Cubic Zr5SiN8 from first principles

Zr5SiN8 was modelled from Ge5SiN8 (F-43m; itself made from Ge3N4 by substitution) by replacing Ge by Zr.

How was it computed?
We optimised the atoms and lattice with plane-wave PBEsol in VASP, keeping the symmetry. We then ran the hybrid PBE0@PBE (GPAW) on the result. For comparison we relaxed it with the machine-learned potential PET-OMAD-S.

Computing times, on virtual CPUs of a shared server
Method | k-points | One run
PBEsol (VASP) | 5×5×5 | not given
SCAN (VASP) | 5×5×5 | not given
PBE0@PBE (GPAW) | 3×3×3 | 3 min on 4 CPUs
PET-OMAD-S | n/a | under 1 s on 1 CPU
One run is the wall time to compute the 14-atom cell from scratch, at fixed geometry with those k-points, plus any analysis of its bands, orbitals and charges, which differs between methods.

The PBE0@PBE k-mesh misses a band edge, which was reached by a step of 0.12 eV along the PBEsol bands.

Where are the atoms?
The crystal is cubic (F-43m). Its primitive cell in extended XYZ format, in Å:
14
Lattice="0 5.442 -3.1419 0 5.442 3.1419 5.1308 3.628 0" pbc="T T T"
N 0.668 4.498 -1.506
N 3.255 9.206 0
N 3.255 6.281 -1.689
N 0.497 7.256 0
N 0.668 4.498 1.506
N 3.127 3.628 0
N 3.255 6.281 1.689
N 0.668 1.889 0
Si 1.283 3.628 0
Zr 4.488 9.979 -1.568
Zr 1.928 10.884 0
Zr 4.488 12.695 0
Zr 4.488 9.979 1.568
Zr 2.565 7.256 0

What does the calculation predict?
Property | PBEsol | PBE0@PBE | PET-OMAD-S
Band gap (eV) | 0.63 | 2.55 | n/a
Formation energy (eV/atom) | −1.479 | n/a | −1.487
Volume per atom (Å³) | 12.53 | n/a | 12.52
Bulk modulus (GPa) | 223 | n/a | 220
Harmonic-mean electron mass (m_e) | 0.253 | n/a | n/a

In PBEsol the gap is indirect; the valence edge is mainly N p; the conduction edge is mainly Zr d. Local-orbital LDA in the program SIESTA disagrees on the formation energy, giving −1.921 eV/atom.

What is known of its stability?
At 0 K, PBEsol finds no imaginary vibration at the zone centre.